Relaxed structures: InGaAl2O6

In InGaAl2O6, every In atom was replaced by Sc or Y. Each began in the structure of InGaAl2O6, and the atoms and the lattice relaxed within its symmetry.

ScGaAl2O6 (Cm), relaxed in PBEsol (VASP):
{"group": "Cm", "cell": {"a": 12.27, "b": 3.048, "c": 5.796, "beta": 103.15}, "sites": [["Al", "2a", 0.3439, 0, 0.6897], ["Al", "2a", 0.4042, 0.5, 0.2012], ["Ga", "2a", 0.0862, 0, 0.7909], ["O", "2a", 0.0007, 0.5, 0.7368], ["O", "2a", 0.1659, 0, 0.0975], ["O", "2a", 0.1817, 0, 0.5838], ["O", "2a", 0.334, 0.5, 0.4447], ["O", "2a", 0.3449, 0.5, 0.8903], ["O", "2a", 0.4826, 0, 0.2464], ["Sc", "2a", 0.156, 0.5, 0.3188]]}

YGaAl2O6 (Cm), held on the lattice of InGaAl2O6, relaxed in PBEsol (VASP):
{"group": "Cm", "cell": {"a": 12.343, "b": 3.074, "c": 5.858, "beta": 102.98}, "sites": [["Al", "2a", 0.109, 0, 0.8091], ["Al", "2a", 0.1518, 0.5, 0.3114], ["Ga", "2a", 0.4102, 0.5, 0.2002], ["O", "2a", 0.0326, 0.5, 0.7671], ["O", "2a", 0.1512, 0, 0.1185], ["O", "2a", 0.1634, 0, 0.5486], ["O", "2a", 0.3132, 0.5, 0.3986], ["O", "2a", 0.3219, 0.5, 0.908], ["O", "2a", 0.4938, 0, 0.2644], ["Y", "2a", 0.3529, 0, 0.6742]]}
